Crystal record: AgInAsI (P3m1)

The starting structure is that of CrTe (P6_3/mmc), with Cr replaced by equal parts of Ag and In and Te replaced by equal parts of As and I in one ordered arrangement.

How was it computed?
Structure relaxed by PBE+D3(BJ) in the program VASP.

Computing times, on virtual CPUs of a shared server
Method | k-points | One run
PBE+D3(BJ) (VASP) | 11×11×5 | not given
r2SCAN+D3(BJ) (GPAW) | 11×11×5 | 4.2 min on 2 CPUs
HSE06+D3(BJ) (VASP) | 6×6×3 | not given
One run is the wall time to compute the 4-atom cell from scratch, at fixed geometry with those k-points, plus any analysis of its bands, orbitals and charges, which differs between methods.

A machine-learned potential finds that this structure, once disturbed, distorts and gains at least 161 meV per atom. The density of states is a broadened average over interpolated bands, and can be 20% or more from the value at the Fermi level itself. The formation energy's elemental references include the I2 molecule. The Fermi velocity is from interpolated bands, which at times puts it 10 to 20% too low.

What does the calculation predict?
Property | PBE+D3(BJ)
Formation energy (eV/atom) | −0.132
Volume per atom (Å³) | 26.31
Density of states at E_F (states/eV per atom) | 0.24
Mean Fermi velocity (10⁵ m/s) | 4.7

It has no band gap in PBE+D3(BJ).

What is known of its stability?
At 0 K, local-orbital LDA in the program CP2K finds no imaginary vibration at the zone centre.

Where are the atoms?
Trigonal, P3m1 (No. 156), with a = 4.114 Å, c = 7.178 Å
As 1b (1/3, 2/3, 0.738)
Ag 1a (0, 0, 0.975)
In 1a (0, 0, 0.562)
I 1c (2/3, 1/3, 0.225)